Relaxed structures: YScInN3

In YScInN3, one Y atom in 4 was replaced by Ti, Sr or Hf. All runs used one cell of 24 atoms, in which the atoms and the lattice relaxed.

Ti substituting for Y in YScInN3 (P3m1), 1 in 4, relaxed in PBE (VASP):
{"group": "P3m1", "cell": {"a": 6.629, "c": 8.012}, "sites": [["In", "1b", "1/3", "2/3", 0.3253], ["In", "3d", 0.3278, 0.1639, 0.3325], ["N", "1a", 0, 0, 0.1593], ["N", "1b", "1/3", "2/3", 0.8445], ["N", "1c", "2/3", "1/3", 0.4929], ["N", "3d", 0.1597, 0.3193, 0.5022], ["N", "3d", 0.3073, 0.1537, 0.8347], ["N", "3d", 0.5008, 0.0016, 0.1542], ["Sc", "1c", "2/3", "1/3", 0.0116], ["Sc", "3d", 0.1662, 0.3324, 0.0024], ["Ti", "1a", 0, 0, 0.697], ["Y", "3d", 0.0018, 0.5009, 0.6637]]}

Sr substituting for Y in YScInN3 (P3m1), 1 in 4, relaxed in PBE (VASP):
{"group": "P3m1", "cell": {"a": 6.742, "c": 8.126}, "sites": [["In", "1b", "1/3", "2/3", 0.3275], ["In", "3d", 0.3333, 0.1666, 0.3295], ["N", "1a", 0, 0, 0.1525], ["N", "1b", "1/3", "2/3", 0.843], ["N", "1c", "2/3", "1/3", 0.4981], ["N", "3d", 0.0009, 0.5004, 0.1563], ["N", "3d", 0.1726, 0.3452, 0.4863], ["N", "3d", 0.3476, 0.1738, 0.852], ["Sc", "1c", "2/3", "1/3", 0.0061], ["Sc", "3d", 0.1664, 0.3328, 0.0088], ["Sr", "1a", 0, 0, 0.6653], ["Y", "3d", 0.5002, 0.0005, 0.6695]]}

Hf substituting for Y in YScInN3 (P3m1), 1 in 4, relaxed in PBE (VASP):
{"group": "P3m1", "cell": {"a": 6.657, "c": 8.028}, "sites": [["Hf", "1a", 0, 0, 0.6799], ["In", "1b", "1/3", "2/3", 0.3255], ["In", "3d", 0.3313, 0.1657, 0.3291], ["N", "1a", 0, 0, 0.1605], ["N", "1b", "1/3", "2/3", 0.8456], ["N", "1c", "2/3", "1/3", 0.4925], ["N", "3d", 0.1594, 0.3187, 0.5031], ["N", "3d", 0.3165, 0.1582, 0.8373], ["N", "3d", 0.5002, 0.0004, 0.157], ["Sc", "1c", "2/3", "1/3", 0.0076], ["Sc", "3d", 0.1667, 0.3334, 0.0031], ["Y", "3d", 0.0007, 0.5003, 0.6666]]}
